Relaxed structures: SrCaY4O8

In SrCaY4O8, every Sr atom was replaced by Ba or Pb. Each began in the structure of SrCaY4O8, and the atoms and the lattice relaxed within its symmetry.

SrCaY4O8 (F-43m), relaxed in MS1 (VASP):
{"group": "F-43m", "cell": {"a": 9.729}, "sites": [["Ca", "4c", 0.25, 0.25, 0.25], ["O", "16e", 0.1116, 0.1116, 0.1116], ["O", "16e", 0.1422, 0.1422, 0.6422], ["Sr", "4b", 0, 0, 0.5], ["Y", "16e", 0.1252, 0.1252, 0.8748]]}

BaCaY4O8 (F-43m), relaxed in PBEsol (GPAW):
{"group": "F-43m", "cell": {"a": 9.721}, "sites": [["Ba", "4b", 0, 0, 0.5], ["Ca", "4d", 0.25, 0.25, 0.75], ["O", "16e", 0.112, 0.112, 0.888], ["O", "16e", 0.1463, 0.1463, 0.3537], ["Y", "16e", 0.1254, 0.1254, 0.1254]]}

CaPbY4O8 (F-43m), relaxed in PBEsol (GPAW):
{"group": "F-43m", "cell": {"a": 9.635}, "sites": [["Ca", "4d", 0.25, 0.25, 0.75], ["O", "16e", 0.1115, 0.1115, 0.8885], ["O", "16e", 0.1427, 0.1427, 0.3573], ["Pb", "4b", 0, 0, 0.5], ["Y", "16e", 0.1245, 0.1245, 0.1245]]}

CaPbY4O8 (F-43m), relaxed in r2SCAN (VASP):
{"group": "F-43m", "cell": {"a": 9.712}, "sites": [["Ca", "4c", 0.25, 0.25, 0.25], ["O", "16e", 0.1115, 0.1115, 0.1115], ["O", "16e", 0.1427, 0.1427, 0.6427], ["Pb", "4b", 0, 0, 0.5], ["Y", "16e", 0.1245, 0.1245, 0.8755]]}

CaPbY4O8 (F-43m), relaxed in LDA (Quantum ESPRESSO):
{"group": "F-43m", "cell": {"a": 9.561}, "sites": [["Ca", "4c", 0.25, 0.25, 0.25], ["O", "16e", 0.112, 0.112, 0.112], ["O", "16e", 0.1425, 0.1425, 0.6425], ["Pb", "4b", 0, 0, 0.5], ["Y", "16e", 0.1245, 0.1245, 0.8755]]}

CaPbY4O8 (F-43m), relaxed in MS1 (VASP):
{"group": "F-43m", "cell": {"a": 9.741}, "sites": [["Ca", "4d", 0.25, 0.25, 0.75], ["O", "16e", 0.1111, 0.1111, 0.8889], ["O", "16e", 0.1427, 0.1427, 0.3573], ["Pb", "4b", 0, 0, 0.5], ["Y", "16e", 0.1244, 0.1244, 0.1244]]}
